Trigonal MoIr3Si5 from first principles

MoIr3Si5 was built from MoNi3Si5 (P3m1; itself made from NiSi2 by substitution) by replacing Ni by Pt, then replacing Pt by Ir.

How was it computed?
Structure relaxed by r2SCAN in our DFT code. Relaxed separately: the hybrid HSE06 (our DFT code), PBEsol (our DFT code) and the machine-learned potential PET-OMat-S.

Computing times, on virtual CPUs of a shared AMD EPYC server
Method | k-points | One run
r2SCAN (our DFT code) | 10×10×3 | 61 s on 1 CPU
r2SCAN (VASP) | 10×10×3 | not given
PBEsol (our DFT code) | 10×10×3 | 33 s on 1 CPU
mBEEF (VASP) | 10×10×3 | not given
r2SCAN+rVV10 (our DFT code) | 10×10×3 | 2.9 min on 1 CPU
HSE06 (our DFT code) | 10×10×3 | 67 s on 6 CPUs
PET-OMat-S | n/a | under 1 s on 1 CPU
PBEsol+DMFT (w2dynamics) | 10×10×4 | not given
One run is the wall time to compute the 9-atom cell from scratch, at fixed geometry with those k-points, plus any analysis of its bands, orbitals and charges, which differs between methods. DMFT's k-points and times are for primitive cells, which can have fewer atoms, and one run covers its bands and all the iterations of its loop.

HSE06 tends to make a metal's bands too wide and its moments too large, so a GGA is often nearer to measurement. The density of states is a broadened average over interpolated bands, and can be 20% or more from the value at the Fermi level itself.

Where are the atoms?
data_MoIr3Si5
_symmetry_space_group_name_H-M 'P3m1'
_symmetry_Int_Tables_number 156
_cell_length_a 4.017
_cell_length_b 4.017
_cell_length_c 10.119
_cell_angle_alpha 90
_cell_angle_beta 90
_cell_angle_gamma 120
loop_
_atom_site_label
_atom_site_fract_x
_atom_site_fract_y
_atom_site_fract_z
Si1 0 0 0.7472
Si2 0.3333 0.6667 0.573
Si3 0.6667 0.3333 0.4239
Si4 0 0 0.25
Si5 0.3333 0.6667 0.0897
Ir1 0 0 0.0002
Ir2 0.6667 0.3333 0.6677
Ir3 0.3333 0.6667 0.3295
Mo1 0.6667 0.3333 0.9188

What does the calculation predict?
Property | r2SCAN | HSE06 | PBEsol | PET-OMat-S
Formation energy (eV/atom) | −0.492 | −0.556 | −0.489 | −0.433
Volume per atom (Å³) | 15.71 | 15.55 | 15.63 | 16.01
Bulk modulus (GPa) | 212 | 221 | 210 | 193
Density of states at E_F (states/eV per atom) | 0.14 | 0.10 | 0.18 | n/a
Shear modulus (GPa) | 60 | 66 | 57 | 54
Debye temperature from elasticity (K) | 337 | 350 | 328 | 320
Highest phonon at Γ (cm⁻¹) | n/a | 388 | 368 | 349

It has no band gap in r2SCAN. It has none in HSE06 either. Dynamical mean-field theory (PBEsol+DMFT in w2dynamics; U = 3.2 eV and J = 0.53 eV on Mo d) describes the paramagnet at 600 K. Such results depend on U and J. The paramagnet is a Fermi liquid. It has a mass enhancement of 1.0 and no large unscreened d moment.

What is known of its stability?
At 0 K, PBEsol finds no imaginary vibration at the zone centre.